Mn2PtNi9 (Cmmm)

The starting structure is that of MnNi3 (Pm-3m), with 1/3 of the Mn replaced by Pt in one ordered arrangement.

VASP relaxed the cell in PBEsol, with PBE PAW potentials (Mn_pv, Ni, Pt), a 500 eV cutoff, Gaussian smearing of 0.1 eV. That geometry also served for SCAN (VASP). A copy was also relaxed with the machine-learned potential SevenNet-0.

Computing times, on virtual CPUs of a shared server
Method | k-points | One run
PBEsol (VASP) | 7×7×9 | 3.1 min on 16 CPUs
SCAN (VASP) | 7×7×9 | 13 min on 16 CPUs
SevenNet-0 | n/a | under 1 s on 1 CPU
One run is the wall time to compute the 12-atom cell from scratch, at fixed geometry with those k-points, plus any analysis of its bands, orbitals and charges, which differs between methods.

The density of states is a broadened average over interpolated bands, and can be 20% or more from the value at the Fermi level itself. The formation energy's elemental references include antiferromagnetic fcc Mn. The spins were started parallel, and another order may lie lower.

The crystal is orthorhombic (Cmmm). Its primitive cell in POSCAR format:
Mn2PtNi9
1.0
2.5058 -7.5226 0
2.5058 7.5226 0
0 0 3.5357
Mn Ni Pt
2 9 1
Direct
0.3323 0.6677 0
0.6677 0.3323 0
0.8313 0.1687 0
0.66 0.8319 0.5
0.1681 0.34 0.5
0.1687 0.8313 0
0 0.5 0.5
0.5 0 0.5
0.5 0.5 0
0.34 0.1681 0.5
0.8319 0.66 0.5
0 0 0

Property | Method and value
Formation energy (eV/atom) | PBEsol gives −0.063, SevenNet-0 gives −0.066
Spin moment per atom (μB) | PBEsol gives 0.94, SCAN gives 1.18
Volume per atom (Å³) | PBEsol gives 11.11, SevenNet-0 gives 11.50
Bulk modulus (GPa) | SevenNet-0 gives 192
Density of states within 0.4 eV of E_F (states/eV per atom) | PBEsol gives 1.27, SCAN gives 0.78

It has no band gap in PBEsol, and the states at the Fermi level are mainly Ni d.

At 0 K, SevenNet-0 finds no imaginary vibration in a supercell of 24 atoms.